Cubic CdThF6 from first principles

This crystal was derived from CaThF6 (Fm-3m) by replacing Ca by Cd.

How was it computed?
r2SCAN: meta-GGA DFT, gave the structure
HSE06: hybrid DFT, relaxed for itself
PBEsol: plane-wave DFT, relaxed for itself

Computing times, on virtual CPUs of a shared AMD EPYC server
Method | k-points | One run
r2SCAN | 5×5×5 | 15 s on 1 CPU
PBEsol | 5×5×5 | 12 s on 1 CPU
r2SCAN+D3(BJ) | 5×5×5 | 12 s on 1 CPU
HSE06 | 3×3×3 | 27 s on 1 CPU
HISS | 3×3×3 | 32 s on 1 CPU
One run is the wall time to compute the 8-atom cell from scratch, at fixed geometry with those k-points, plus any analysis of its bands, orbitals and charges, which differs between methods. Semilocal runs correct the energies, forces and stresses of HSE06 and HISS for a coarse k-mesh, and a single run's time leaves them out.

Spin-orbit coupling is left out of the properties listed below, though the crystal holds Th. The HSE06 k-mesh is coarse, which can put its gap about 0.05 eV off.

Where are the atoms?
The crystal is cubic (Fm-3m). Its primitive cell in POSCAR format:
CdThF6
1.0
0 4.4577 4.4577
4.4577 0 4.4577
4.4577 4.4577 0
F Cd Th
6 1 1
Direct
0.7507 0.2493 0.2493
0.2493 0.7507 0.7507
0.2493 0.7507 0.2493
0.7507 0.2493 0.7507
0.2493 0.2493 0.7507
0.7507 0.7507 0.2493
0 0 0
0.5 0.5 0.5

What does the calculation predict?
Property | Method and value
Band gap (eV) | r2SCAN gives 6.25, HSE06 gives 7.47, PBEsol gives 5.50
Formation energy (eV/atom) | r2SCAN gives −3.600, HSE06 gives −3.527, PBEsol gives −3.320
Volume per atom (Å³) | r2SCAN gives 22.14, HSE06 gives 22.25, PBEsol gives 21.92
Mean static permittivity | r2SCAN gives 5.6, PBEsol gives 5.7
Bulk modulus (GPa) | HSE06 gives 63, PBEsol gives 65
Harmonic-mean electron mass (m_e) | r2SCAN gives 0.728, HSE06 gives 0.686, PBEsol gives 0.760

In r2SCAN the gap is indirect; the valence edge is mainly F p.

What is known of its stability?
At 0 K, r2SCAN finds a vibration that is very soft or unstable, though PBEsol finds no imaginary vibration at the zone centre.